LiFeMo2O8 (P-1)

The starting structure is Materials Project mp-561087.

VASP relaxed the atoms and the lattice in PBE+U, with PBE PAW potentials (Li_sv, O, Fe_pv, Mo_pv), a 520 eV cutoff, Gaussian smearing of 0.05 eV, U = 5.3 eV on Fe d, U = 4.38 eV on Mo d and 4×3×3 k-points along the computed cell's own vectors. r2SCAN was run once at that geometry, with no U, from the same starting spins. The spins are collinear and spin–orbit coupling is left out, so no moment has an orbital part. An atom's moment is the part within a sphere round it, so the atoms' moments needn't add up to the cell's. In a test, such moments on V to Ni lay typically 0.2 to 0.4 μB from measured ordered moments. In a test, a search of spin orders like the one below ended with antiparallel spins for three in four known antiferromagnets, and with parallel ones for seven in eight ferromagnets.

Computing times, on virtual CPUs of a shared server
Method | k-points | Work | Runs | Total CPU time
PBE+U (VASP) | 4×3×3 | 1 cell of 24 atoms, relaxed | 5 | 2.8 h
r2SCAN (VASP) | 4×3×3 | 1 cell of 24 atoms, fixed geometry | 1 | 76 min
A total includes any relaxation, mostly from another method's geometry, and further runs for band edges, spin states, other properties or references, whose cells and meshes can differ.

The PBE+U formation energy is against the pure elements, each relaxed by the same method but with no U on Fe or Mo. It includes the fitted corrections of Wang et al. (2021) that the Materials Project uses: −0.687 eV for each O, −2.256 eV for each Fe and −3.202 eV for each Mo. In a test on known compounds, such values lay typically 0.05 eV per atom from measured enthalpies, and over 0.18 in one case of ten. It doesn't show whether the crystal is stable against other compounds.

Net spin moment of the 24-atom cell: PBE+U gives 0.00 μB, r2SCAN gives 0.00 μB
Formation energy: PBE+U gives −2.061 eV/atom
Volume: PBE+U gives 14.05 Å³ per atom

In PBE+U the state given has antiparallel spins that cancel, and a gap at the computed k-points. Its spins started with sizes of 5 μB on Fe. The crystal was first relaxed from a start with parallel spins, and one other pattern of signs was then tried at that geometry. That lay 8 meV per atom of Fe below the first state, so it was relaxed in its turn and is the one given. The first had parallel spins, with a net moment of 10.00 μB for this cell. So small a difference leaves the true order open. The relaxation kept the symmetry of the atoms and their starting spins. Any distortions of under 0.02 Å were then averaged out.

The crystal is triclinic (P-1). Its 24-atom cell in POSCAR format:
LiFeMo2O8
1.0
6.8353 0.06 -0.0576
-1.8104 6.9057 -0.0259
-2.636 -0.8825 7.1541
Li O Fe Mo
2 16 2 4
Direct
0.7739 0.4524 0.2351
0.2261 0.5476 0.7649
0.5661 0.1613 0.6064
0.2489 0.0347 0.0406
0.7362 0.7349 0.2507
0.886 0.9427 0.6721
0.4339 0.8387 0.3936
0.6955 0.1331 0.2766
0.5151 0.607 0.6656
0.9069 0.5119 0.6864
0.2596 0.5874 0.0424
0.4849 0.393 0.3344
0.7511 0.9653 0.9594
0.0931 0.4881 0.3136
0.114 0.0573 0.3279
0.2638 0.2651 0.7493
0.7404 0.4126 0.9576
0.3045 0.8669 0.7234
0.4109 0.1032 0.3173
0.5891 0.8968 0.6827
0.8266 0.9715 0.2063
0.3315 0.5788 0.2787
0.1734 0.0285 0.7937
0.6685 0.4212 0.7213

Spin moments in μB, in the same order of atoms:
PBE+U: 0.00 0.00 0.00 0.04 0.01 −0.06 0.00 0.06 −0.07 −0.01 0.00 0.07 −0.04 0.01 0.06 −0.01 0.00 −0.06 4.32 −4.32 0.02 0.03 −0.02 −0.03
r2SCAN: 0.00 0.00 −0.01 0.06 0.01 −0.08 0.01 0.07 −0.09 −0.01 0.01 0.09 −0.06 0.01 0.08 −0.01 −0.01 −0.07 4.14 −4.14 0.01 0.03 −0.01 −0.03

The measured ordered moment of Fe is 4.23 μB at 2 K (Liu et al., 2020; it includes the orbital moment), while PBE+U gives 4.32 μB.